Relaxed structures: Mg2BeS3

Shear strain was applied to Mg2BeS3 between [010] and [001]. The strain is the decrease of the right angle between them, in hundredths of a radian. Indices refer to the conventional cell of the ordered crystal (Cc). Only the atoms relaxed in the strained cells.

Mg2BeS3 (Cc), +1.5% shear strain between [010] and [001], relaxed in r2SCAN:
12
Lattice="-5.7706 0.9721 -3.1283 5.7856 1.0592 -3.1285 -0.0486 -6.5088 0.0109" pbc="T T T"
S 0.972 -2.239 -5.276
S -0.975 1.006 -5.282
Be -0.888 0.982 -3.154
Mg -2.823 -2.264 -3.124
Be 0.878 -2.26 -3.148
Mg 4.776 -2.196 -3.136
Mg -4.798 0.984 -3.144
Mg 2.799 1.034 -3.135
S -0.787 -3.454 -2.46
S 0.771 -0.19 -2.468
S 2.651 -3.161 -2.405
S -2.663 0.052 -2.414

Mg2BeS3 (Cc), +1.5% shear strain between [010] and [001], relaxed in PBEsol:
12
Lattice="-5.761 0.9599 -3.1172 5.7761 1.0464 -3.1172 -0.0485 -6.4638 -0.0006" pbc="T T T"
S 0.973 -2.227 -5.253
S -0.976 0.996 -5.254
Mg -2.809 -2.258 -3.118
Be 0.871 -2.25 -3.142
Mg 4.767 -2.186 -3.133
Mg -4.789 0.971 -3.137
Be -0.883 0.972 -3.142
Mg 2.784 1.018 -3.124
S -0.772 -3.446 -2.463
S 0.756 -0.205 -2.467
S 2.636 -3.135 -2.405
S -2.647 0.057 -2.409

Mg2BeS3 (Cc), +1.5% shear strain between [010] and [001], relaxed in r2SCAN+D3(BJ):
12
Lattice="-5.7451 0.9637 -3.112 5.7601 1.0503 -3.112 -0.0483 -6.468 0.006" pbc="T T T"
S 0.968 -2.227 -5.251
S -0.971 0.997 -5.255
Mg -2.809 -2.254 -3.109
Be 0.873 -2.248 -3.133
Mg 4.754 -2.184 -3.124
Mg -4.777 0.975 -3.129
Be -0.884 0.975 -3.137
Mg 2.784 1.024 -3.118
S 0.766 -0.192 -2.456
S -0.782 -3.436 -2.449
S 2.64 -3.143 -2.394
S -2.651 0.051 -2.401

Mg2BeS3 (Cc), +3% shear strain between [010] and [001], relaxed in r2SCAN:
12
Lattice="-5.763 0.9285 -3.1283 5.7932 1.1028 -3.1286 -0.0971 -6.5088 0.0109" pbc="T T T"
S 0.958 -2.234 -5.275
S -0.964 1.001 -5.282
Be -0.881 0.977 -3.154
Mg -2.847 -2.286 -3.122
Be 0.861 -2.254 -3.148
Mg 4.753 -2.158 -3.135
Mg -4.797 0.946 -3.145
Mg 2.798 1.056 -3.137
S -0.807 -3.46 -2.458
S 0.775 -0.185 -2.47
S 2.634 -3.141 -2.403
S -2.658 0.031 -2.415

Mg2BeS3 (Cc), +3% shear strain between [010] and [001], relaxed in PBEsol:
12
Lattice="-5.7535 0.9166 -3.1172 5.7836 1.0897 -3.1172 -0.097 -6.4638 -0.0006" pbc="T T T"
S 0.96 -2.223 -5.253
S -0.965 0.992 -5.254
Mg -2.834 -2.28 -3.116
Be 0.854 -2.245 -3.142
Mg 4.744 -2.148 -3.132
Mg -4.789 0.933 -3.138
Be -0.877 0.967 -3.142
Mg 2.784 1.04 -3.127
S -0.791 -3.451 -2.461
S 0.761 -0.2 -2.468
S 2.619 -3.116 -2.403
S -2.641 0.036 -2.411

Mg2BeS3 (Cc), +3% shear strain between [010] and [001], relaxed in r2SCAN+D3(BJ):
12
Lattice="-5.7376 0.9204 -3.1119 5.7676 1.0936 -3.1121 -0.0967 -6.468 0.006" pbc="T T T"
S 0.955 -2.222 -5.251
S -0.96 0.993 -5.255
Mg -2.833 -2.276 -3.107
Be 0.856 -2.242 -3.133
Mg 4.731 -2.146 -3.123
Mg -4.776 0.938 -3.13
Be -0.877 0.97 -3.137
Mg 2.784 1.045 -3.121
S 0.771 -0.188 -2.457
S -0.802 -3.441 -2.448
S 2.622 -3.123 -2.393
S -2.645 0.031 -2.403

Mg2BeS3 (Cc), +4.5% shear strain between [010] and [001], relaxed in r2SCAN:
12
Lattice="-5.7555 0.885 -3.1282 5.8007 1.1463 -3.1286 -0.1457 -6.5088 0.0109" pbc="T T T"
S 0.945 -2.229 -5.275
S -0.954 0.996 -5.282
Be -0.875 0.972 -3.155
Mg -2.871 -2.308 -3.119
Be 0.844 -2.248 -3.148
Mg 4.73 -2.119 -3.134
Mg -4.797 0.909 -3.146
Mg 2.798 1.079 -3.14
S -0.827 -3.465 -2.456
S 0.779 -0.18 -2.471
S 2.616 -3.122 -2.402
S -2.652 0.01 -2.417

Mg2BeS3 (Cc), +4.5% shear strain between [010] and [001], relaxed in PBEsol:
12
Lattice="-5.746 0.8734 -3.1172 5.7911 1.1329 -3.1172 -0.1455 -6.4638 -0.0006" pbc="T T T"
S 0.947 -2.218 -5.252
S -0.955 0.987 -5.255
Mg -2.858 -2.302 -3.113
Be 0.836 -2.239 -3.142
Mg 4.721 -2.11 -3.13
Mg -4.788 0.896 -3.139
Be -0.872 0.962 -3.143
Mg 2.783 1.062 -3.13
S -0.811 -3.456 -2.459
S 0.765 -0.195 -2.47
S 2.602 -3.096 -2.402
S -2.635 0.015 -2.413

Mg2BeS3 (Cc), +4.5% shear strain between [010] and [001], relaxed in r2SCAN+D3(BJ):
12
Lattice="-5.7301 0.8771 -3.1119 5.7751 1.1368 -3.1121 -0.1451 -6.468 0.006" pbc="T T T"
S 0.941 -2.217 -5.25
S -0.95 0.988 -5.255
Mg -2.857 -2.297 -3.105
Be 0.839 -2.236 -3.133
Mg 4.708 -2.108 -3.121
Mg -4.775 0.901 -3.131
Be -0.871 0.965 -3.138
Mg 2.783 1.067 -3.123
S 0.775 -0.183 -2.459
S -0.821 -3.446 -2.446
S 2.605 -3.104 -2.391
S -2.639 0.01 -2.405
